Relaxed structures: TaWCo9Cu

In TaWCo9Cu, every Ta atom was replaced by Ti or Nb. Each began in the structure of TaWCo9Cu, and the atoms and the lattice relaxed within its symmetry.

TaWCo9Cu (R3m), spin-polarized, relaxed in PBEsol:
{"group": "R3m", "cell": {"a": 5.05, "c": 18.331}, "sites": [["Co", "9b", 0.0046, 0.5023, 0.9987], ["Co", "9b", 0.0083, 0.5041, 0.2242], ["Co", "9b", 0.1713, 0.3426, 0.1108], ["Cu", "3a", 0, 0, 0.0012], ["Ta", "3a", 0, 0, 0.7808], ["W", "3a", 0, 0, 0.2169]]}

TaWCo9Cu (R3m), spin-polarized, relaxed in HSE06:
{"group": "R3m", "cell": {"a": 5.136, "c": 19.383}, "sites": [["Co", "9b", 0.003, 0.5015, 0.7723], ["Co", "9b", 0.1674, 0.3348, 0.5594], ["Co", "9b", 0.1685, 0.3369, 0.3335], ["Cu", "3a", 0, 0, 0.0006], ["Ta", "3a", 0, 0, 0.2152], ["W", "3a", 0, 0, 0.7888]]}

NbWCo9Cu (R3m), spin-polarized, relaxed in PBEsol:
{"group": "R3m", "cell": {"a": 5.049, "c": 18.324}, "sites": [["Co", "9b", 0.0047, 0.5024, 0.9987], ["Co", "9b", 0.0082, 0.5041, 0.2241], ["Co", "9b", 0.1717, 0.3433, 0.1108], ["Cu", "3a", 0, 0, 0.0014], ["Nb", "3a", 0, 0, 0.7811], ["W", "3a", 0, 0, 0.2167]]}
